Trigonal Mo2HfCN2 from first principles

Mo2HfCN2 was derived from Ti2HfCN2 (P3m1; itself made from TiN by substitution) by replacing Ti by Mo.

Method
VASP relaxed the cell in PBEsol, with PBE PAW potentials (C, N, Mo_sv, Hf_pv), a 520 eV cutoff, Gaussian smearing of 0.1 eV. A copy was also relaxed with the machine-learned potential PET-OMAD-S.

Computing times, on virtual CPUs of a shared server
Method | k-points | One run
PBEsol (VASP) | 13×13×5 | 3 min on 1 CPU
TPSS (VASP) | 13×13×5 | 3.6 min on 4 CPUs
PET-OMAD-S | n/a | under 1 s on 1 CPU
One run is the wall time to compute the 6-atom cell from scratch, at fixed geometry with those k-points, plus any analysis of its bands, orbitals and charges, which differs between methods.

A machine-learned potential finds that this structure, once disturbed, distorts and gains at least 73 meV per atom. The density of states is a broadened average over interpolated bands, and can be 20% or more from the value at the Fermi level itself. The formation energy's elemental references include diamond-cubic C.

Structure
The crystal is trigonal (P3m1). Its primitive cell in extended XYZ format, in Å:
6
Lattice="1.5356 -2.6597 0 -3.0712 0 0 0 0 -7.7333" pbc="T T T"
C -1.536 -0.887 -6.384
N 0 0 -3.812
N 0 -1.773 -1.318
Mo 0 -1.773 -5.229
Mo -1.536 -0.887 -2.596
Hf 0 0 -7.728

Properties
Property | Method and value
Formation energy (eV/atom) | PBEsol gives −0.678, PET-OMAD-S gives −0.634
Volume per atom (Å³) | PBEsol gives 10.53, PET-OMAD-S gives 10.52
Bulk modulus (GPa) | PET-OMAD-S gives 302
Density of states at E_F (states/eV per atom) | PBEsol gives 0.47

It has no band gap in PBEsol, and the states at the Fermi level are mainly Mo d.

Stability
At 0 K, PET-OMAD-S finds it unstable, with imaginary vibration in a supercell of 24 atoms (down to 307i cm⁻¹).